Relaxed structures: Ti2GaAl

One point defect at a time was put into Ti2GaAl: Ti vacancy; Al-on-Ti antisite; Ga vacancy. The perfect cell has 32 atoms. Its lattice was held, and the atoms relaxed.

A neutral Ti vacancy in Ti2GaAl (Pmmm), 32-atom cell, relaxed in PBE:
{"group": "Imm2", "cell": {"a": 8.064, "b": 11.293, "c": 11.227}, "sites": [["Al", "8e", 0.2481, 0.376, 0.4988], ["Al", "8e", 0.2499, 0.125, 0.5002], ["Ga", "8e", 0.2493, 0.3753, 0.2504], ["Ga", "8e", 0.2499, 0.3754, 0.7503], ["Ti", "2a", 0, 0, 0.1214], ["Ti", "2a", 0, 0, 0.3748], ["Ti", "2a", 0, 0, 0.6278], ["Ti", "2a", 0, 0, 0.8737], ["Ti", "2b", 0, 0.5, 0.1344], ["Ti", "2b", 0, 0.5, 0.623], ["Ti", "2b", 0, 0.5, 0.8768], ["Ti", "4d", 0, 0.2469, 0.8744], ["Ti", "4d", 0, 0.2519, 0.1268], ["Ti", "4d", 0, 0.2521, 0.6228], ["Ti", "4d", 0, 0.2552, 0.3734]]}

A neutral Al-on-Ti antisite in Ti2GaAl (Pmmm), 32-atom cell, relaxed in PBE:
{"group": "Imm2", "cell": {"a": 8.064, "b": 11.293, "c": 11.227}, "sites": [["Al", "2b", 0, 0.5, 0.3768], ["Al", "8e", 0.2471, 0.1255, 0.0006], ["Al", "8e", 0.25, 0.1249, 0.4997], ["Ga", "8e", 0.2469, 0.1259, 0.7491], ["Ga", "8e", 0.25, 0.1245, 0.2503], ["Ti", "2a", 0, 0, 0.123], ["Ti", "2a", 0, 0, 0.3747], ["Ti", "2a", 0, 0, 0.6274], ["Ti", "2a", 0, 0, 0.874], ["Ti", "2b", 0, 0.5, 0.1335], ["Ti", "2b", 0, 0.5, 0.6182], ["Ti", "2b", 0, 0.5, 0.8751], ["Ti", "4d", 0, 0.2478, 0.8744], ["Ti", "4d", 0, 0.2512, 0.1264], ["Ti", "4d", 0, 0.2512, 0.6241], ["Ti", "4d", 0, 0.258, 0.3742]]}

A neutral Ga vacancy in Ti2GaAl (Pmmm), 32-atom cell, relaxed in PBE:
{"group": "Immm", "cell": {"a": 8.064, "b": 11.227, "c": 11.293}, "sites": [["Al", "4g", 0, 0.249, 0], ["Al", "4h", 0, 0.2496, 0.5], ["Al", "8l", 0, 0.2497, 0.2499], ["Ga", "2b", 0, 0.5, 0.5], ["Ga", "2c", 0, 0, 0.5], ["Ga", "2d", 0, 0.5, 0], ["Ga", "4i", 0, 0, 0.2464], ["Ga", "4j", 0, 0.5, 0.2502], ["Ti", "16o", 0.2496, 0.3748, 0.3746], ["Ti", "16o", 0.25, 0.1244, 0.375]]}
